Relaxed structures: Sr2Cu3O5

A uniaxial stress strained Sr2Cu3O5 along [100]. Positive strain is tensile. The atoms and the rest of the lattice relaxed, so that the only stress is the imposed one.

Sr2Cu3O5 (Cmmm), -1.6% uniaxial strain along [100], relaxed in r2SCAN:
{"group": "Cmmm", "cell": {"a": 3.853, "b": 19.512, "c": 3.478}, "sites": [["Cu", "2c", 0, 0.5, 0.5], ["Cu", "4j", 0, 0.3008, 0.5], ["O", "2d", 0, 0, 0.5], ["O", "4j", 0, 0.2034, 0.5], ["O", "4j", 0, 0.3978, 0.5], ["Sr", "4i", 0, 0.1011, 0]]}

Sr2Cu3O5 (Cmmm), -1.6% uniaxial strain along [100], relaxed in PBEsol:
{"group": "Cmmm", "cell": {"a": 3.837, "b": 19.409, "c": 3.457}, "sites": [["Cu", "2c", 0, 0.5, 0.5], ["Cu", "4j", 0, 0.301, 0.5], ["O", "2d", 0, 0, 0.5], ["O", "4j", 0, 0.2033, 0.5], ["O", "4j", 0, 0.3983, 0.5], ["Sr", "4i", 0, 0.1009, 0]]}

Sr2Cu3O5 (Cmmm), -1.6% uniaxial strain along [100], relaxed in HSE06:
{"group": "Cmmm", "cell": {"a": 3.864, "b": 19.925, "c": 3.461}, "sites": [["Cu", "2c", 0, 0.5, 0.5], ["Cu", "4j", 0, 0.2997, 0.5], ["O", "2d", 0, 0, 0.5], ["O", "4j", 0, 0.2046, 0.5], ["O", "4j", 0, 0.3925, 0.5], ["Sr", "4i", 0, 0.1001, 0]]}

Sr2Cu3O5 (Cmmm), -0.8% uniaxial strain along [100], relaxed in r2SCAN:
{"group": "Cmmm", "cell": {"a": 3.884, "b": 19.416, "c": 3.476}, "sites": [["Cu", "2c", 0, 0.5, 0.5], ["Cu", "4j", 0, 0.3007, 0.5], ["O", "2d", 0, 0, 0.5], ["O", "4j", 0, 0.2032, 0.5], ["O", "4j", 0, 0.3981, 0.5], ["Sr", "4i", 0, 0.1011, 0]]}

Sr2Cu3O5 (Cmmm), -0.8% uniaxial strain along [100], relaxed in PBEsol:
{"group": "Cmmm", "cell": {"a": 3.868, "b": 19.316, "c": 3.454}, "sites": [["Cu", "2c", 0, 0.5, 0.5], ["Cu", "4j", 0, 0.301, 0.5], ["O", "2d", 0, 0, 0.5], ["O", "4j", 0, 0.2031, 0.5], ["O", "4j", 0, 0.3985, 0.5], ["Sr", "4i", 0, 0.101, 0]]}

Sr2Cu3O5 (Cmmm), -0.8% uniaxial strain along [100], relaxed in HSE06:
{"group": "Cmmm", "cell": {"a": 3.895, "b": 19.561, "c": 3.47}, "sites": [["Cu", "2c", 0, 0.5, 0.5], ["Cu", "4j", 0, 0.3001, 0.5], ["O", "2d", 0, 0, 0.5], ["O", "4j", 0, 0.2034, 0.5], ["O", "4j", 0, 0.3959, 0.5], ["Sr", "4i", 0, 0.1008, 0]]}

Sr2Cu3O5 (Cmmm), +0.8% uniaxial strain along [100], relaxed in r2SCAN:
{"group": "Cmmm", "cell": {"a": 3.947, "b": 19.248, "c": 3.471}, "sites": [["Cu", "2c", 0, 0.5, 0.5], ["Cu", "4j", 0, 0.3007, 0.5], ["O", "2d", 0, 0, 0.5], ["O", "4j", 0, 0.203, 0.5], ["O", "4j", 0, 0.3986, 0.5], ["Sr", "4i", 0, 0.1012, 0]]}

Sr2Cu3O5 (Cmmm), +0.8% uniaxial strain along [100], relaxed in PBEsol:
{"group": "Cmmm", "cell": {"a": 3.93, "b": 19.149, "c": 3.45}, "sites": [["Cu", "2c", 0, 0.5, 0.5], ["Cu", "4j", 0, 0.3009, 0.5], ["O", "2d", 0, 0, 0.5], ["O", "4j", 0, 0.2028, 0.5], ["O", "4j", 0, 0.3989, 0.5], ["Sr", "4i", 0, 0.1011, 0]]}

Sr2Cu3O5 (Cmmm), +0.8% uniaxial strain along [100], relaxed in HSE06:
{"group": "Cmmm", "cell": {"a": 3.958, "b": 19.271, "c": 3.476}, "sites": [["Cu", "2c", 0, 0.5, 0.5], ["Cu", "4j", 0, 0.3003, 0.5], ["O", "2d", 0, 0, 0.5], ["O", "4j", 0, 0.2028, 0.5], ["O", "4j", 0, 0.3978, 0.5], ["Sr", "4i", 0, 0.101, 0]]}

Sr2Cu3O5 (Cmmm), +1.6% uniaxial strain along [100], relaxed in r2SCAN:
{"group": "Cmmm", "cell": {"a": 3.978, "b": 19.174, "c": 3.469}, "sites": [["Cu", "2c", 0, 0.5, 0.5], ["Cu", "4j", 0, 0.3007, 0.5], ["O", "2d", 0, 0, 0.5], ["O", "4j", 0, 0.2029, 0.5], ["O", "4j", 0, 0.3987, 0.5], ["Sr", "4i", 0, 0.1012, 0]]}

Sr2Cu3O5 (Cmmm), +1.6% uniaxial strain along [100], relaxed in PBEsol:
{"group": "Cmmm", "cell": {"a": 3.961, "b": 19.075, "c": 3.448}, "sites": [["Cu", "2c", 0, 0.5, 0.5], ["Cu", "4j", 0, 0.3008, 0.5], ["O", "2d", 0, 0, 0.5], ["O", "4j", 0, 0.2027, 0.5], ["O", "4j", 0, 0.399, 0.5], ["Sr", "4i", 0, 0.1011, 0]]}

Sr2Cu3O5 (Cmmm), +1.6% uniaxial strain along [100], relaxed in r2SCAN+SOC:
{"group": "Cmmm", "cell": {"a": 3.98, "b": 19.165, "c": 3.469}, "sites": [["Cu", "2c", 0, 0.5, 0.5], ["Cu", "4j", 0, 0.3007, 0.5], ["O", "2d", 0, 0, 0.5], ["O", "4j", 0, 0.2029, 0.5], ["O", "4j", 0, 0.3988, 0.5], ["Sr", "4i", 0, 0.1012, 0]]}

Sr2Cu3O5 (Cmmm), +1.6% uniaxial strain along [100], relaxed in HSE06:
{"group": "Cmmm", "cell": {"a": 3.989, "b": 19.185, "c": 3.475}, "sites": [["Cu", "2c", 0, 0.5, 0.5], ["Cu", "4j", 0, 0.3003, 0.5], ["O", "2d", 0, 0, 0.5], ["O", "4j", 0, 0.2027, 0.5], ["O", "4j", 0, 0.3981, 0.5], ["Sr", "4i", 0, 0.101, 0]]}

Sr2Cu3O5 (Cmmm), +1.6% uniaxial strain along [100], other dimensions held, relaxed in r2SCAN:
{"group": "Cmmm", "cell": {"a": 3.978, "b": 19.328, "c": 3.473}, "sites": [["Cu", "2c", 0, 0.5, 0.5], ["Cu", "4j", 0, 0.3006, 0.5], ["O", "2d", 0, 0, 0.5], ["O", "4j", 0, 0.2032, 0.5], ["O", "4j", 0, 0.3985, 0.5], ["Sr", "4i", 0, 0.1012, 0]]}

Sr2Cu3O5 (Cmmm), +1.6% uniaxial strain along [100], other dimensions held, relaxed in PBEsol:
{"group": "Cmmm", "cell": {"a": 3.961, "b": 19.229, "c": 3.452}, "sites": [["Cu", "2c", 0, 0.5, 0.5], ["Cu", "4j", 0, 0.3008, 0.5], ["O", "2d", 0, 0, 0.5], ["O", "4j", 0, 0.2031, 0.5], ["O", "4j", 0, 0.3988, 0.5], ["Sr", "4i", 0, 0.1011, 0]]}

Sr2Cu3O5 (Cmmm), +1.6% uniaxial strain along [100], other dimensions held, relaxed in HSE06:
{"group": "Cmmm", "cell": {"a": 3.989, "b": 19.374, "c": 3.476}, "sites": [["Cu", "2c", 0, 0.5, 0.5], ["Cu", "4j", 0, 0.3002, 0.5], ["O", "2d", 0, 0, 0.5], ["O", "4j", 0, 0.2031, 0.5], ["O", "4j", 0, 0.3975, 0.5], ["Sr", "4i", 0, 0.101, 0]]}
